Relaxed structures: Mg2Ge

In Mg2Ge, one Ge atom in 16 was replaced by Cl or Br. All runs used one cell of 48 atoms, in which the atoms and the lattice relaxed.

Cl substituting for Ge in Mg2Ge (Fm-3m), 1 in 16, relaxed in r2SCAN (our DFT code):
{"group": "I4mm", "cell": {"a": 12.728, "c": 12.919}, "sites": [["Cl", "2a", 0, 0, 0.9125], ["Ge", "2a", 0, 0, 0.4998], ["Ge", "4b", 0, 0.5, 0.0036], ["Ge", "8c", 0.2449, 0.2449, 0.0027], ["Ge", "8d", 0, 0.2523, 0.2559], ["Ge", "8d", 0, 0.253, 0.7474], ["Mg", "8c", 0.1219, 0.1219, 0.1365], ["Mg", "8c", 0.1258, 0.1258, 0.6214], ["Mg", "8c", 0.1269, 0.1269, 0.3776], ["Mg", "8c", 0.1362, 0.1362, 0.8586], ["Mg", "16e", 0.123, 0.3768, 0.3791], ["Mg", "16e", 0.1234, 0.3738, 0.1272]]}

Cl substituting for Ge in Mg2Ge (Fm-3m), 1 in 16, relaxed in PBEsol (our DFT code):
{"group": "I4mm", "cell": {"a": 12.726, "c": 12.886}, "sites": [["Cl", "2a", 0, 0, 0.9214], ["Ge", "2a", 0, 0, 0.4993], ["Ge", "4b", 0, 0.5, 0.0034], ["Ge", "8c", 0.2457, 0.2457, 0.0025], ["Ge", "8d", 0, 0.2519, 0.2549], ["Ge", "8d", 0, 0.2526, 0.748], ["Mg", "8c", 0.123, 0.123, 0.1348], ["Mg", "8c", 0.1255, 0.1255, 0.6218], ["Mg", "8c", 0.1267, 0.1267, 0.3771], ["Mg", "8c", 0.1358, 0.1358, 0.86], ["Mg", "16e", 0.1231, 0.3766, 0.3788], ["Mg", "16e", 0.1237, 0.3741, 0.1271]]}

Cl substituting for Ge in Mg2Ge (Fm-3m), 1 in 16, relaxed in LDA (VASP):
{"group": "I4mm", "cell": {"a": 12.603, "c": 12.768}, "sites": [["Cl", "2a", 0, 0, 0.9203], ["Ge", "2a", 0, 0, 0.4994], ["Ge", "4b", 0, 0.5, 0.0034], ["Ge", "8c", 0.2455, 0.2455, 0.0026], ["Ge", "8d", 0, 0.2519, 0.255], ["Ge", "8d", 0, 0.2527, 0.7479], ["Mg", "8c", 0.1226, 0.1226, 0.1348], ["Mg", "8c", 0.1255, 0.1255, 0.6218], ["Mg", "8c", 0.1268, 0.1268, 0.3771], ["Mg", "8c", 0.1358, 0.1358, 0.8599], ["Mg", "16e", 0.1232, 0.3766, 0.3789], ["Mg", "16e", 0.1236, 0.374, 0.1271]]}

Cl substituting for Ge in Mg2Ge (Fm-3m), 1 in 16, relaxed in r2SCAN+D3(BJ) (our DFT code):
{"group": "I4mm", "cell": {"a": 12.646, "c": 12.829}, "sites": [["Cl", "2a", 0, 0, 0.9139], ["Ge", "2a", 0, 0, 0.4997], ["Ge", "4b", 0, 0.5, 0.0035], ["Ge", "8c", 0.2449, 0.2449, 0.0027], ["Ge", "8d", 0, 0.2522, 0.2557], ["Ge", "8d", 0, 0.2529, 0.7475], ["Mg", "8c", 0.1217, 0.1217, 0.136], ["Mg", "8c", 0.1258, 0.1258, 0.6215], ["Mg", "8c", 0.1269, 0.1269, 0.3775], ["Mg", "8c", 0.1361, 0.1361, 0.859], ["Mg", "16e", 0.1231, 0.3768, 0.3791], ["Mg", "16e", 0.1234, 0.3738, 0.1272]]}

Cl substituting for Ge in Mg2Ge (Fm-3m), 1 in 16, relaxed in HSE06 (VASP):
{"group": "I4mm", "cell": {"a": 12.711, "c": 12.95}, "sites": [["Cl", "2a", 0, 0, 0.9155], ["Ge", "2a", 0, 0, 0.4987], ["Ge", "4b", 0, 0.5, 0.003], ["Ge", "8c", 0.2449, 0.2449, 0.0028], ["Ge", "8d", 0, 0.252, 0.2558], ["Ge", "8d", 0, 0.2529, 0.7479], ["Mg", "8c", 0.1222, 0.1222, 0.1357], ["Mg", "8c", 0.1254, 0.1254, 0.6213], ["Mg", "8c", 0.1268, 0.1268, 0.3775], ["Mg", "8c", 0.136, 0.136, 0.859], ["Mg", "16e", 0.1231, 0.3766, 0.3794], ["Mg", "16e", 0.1234, 0.3741, 0.1269]]}

Br substituting for Ge in Mg2Ge (Fm-3m), 1 in 16, relaxed in r2SCAN (our DFT code):
{"group": "Im-3m", "cell": {"a": 12.801}, "sites": [["Br", "2a", 0, 0, 0], ["Ge", "6b", 0, 0, 0.5], ["Ge", "24h", 0, 0.2502, 0.2502], ["Mg", "16f", 0.1365, 0.1365, 0.1365], ["Mg", "48k", 0.1229, 0.3753, 0.3753]]}

Br substituting for Ge in Mg2Ge (Fm-3m), 1 in 16, relaxed in PBEsol (our DFT code):
{"group": "Im-3m", "cell": {"a": 12.795}, "sites": [["Br", "2a", 0, 0, 0], ["Ge", "6b", 0, 0, 0.5], ["Ge", "24h", 0, 0.2503, 0.2503], ["Mg", "16f", 0.1356, 0.1356, 0.1356], ["Mg", "48k", 0.1232, 0.3753, 0.3753]]}

Br substituting for Ge in Mg2Ge (Fm-3m), 1 in 16, relaxed in LDA (VASP):
{"group": "Im-3m", "cell": {"a": 12.673}, "sites": [["Br", "2a", 0, 0, 0], ["Ge", "6b", 0, 0, 0.5], ["Ge", "24h", 0, 0.2503, 0.2503], ["Mg", "16f", 0.1354, 0.1354, 0.1354], ["Mg", "48k", 0.1233, 0.3753, 0.3753]]}

Br substituting for Ge in Mg2Ge (Fm-3m), 1 in 16, relaxed in r2SCAN+D3(BJ) (our DFT code):
{"group": "Im-3m", "cell": {"a": 12.711}, "sites": [["Br", "2a", 0, 0, 0], ["Ge", "6b", 0, 0, 0.5], ["Ge", "24h", 0, 0.2502, 0.2502], ["Mg", "16f", 0.1362, 0.1362, 0.1362], ["Mg", "48k", 0.123, 0.3754, 0.3754]]}
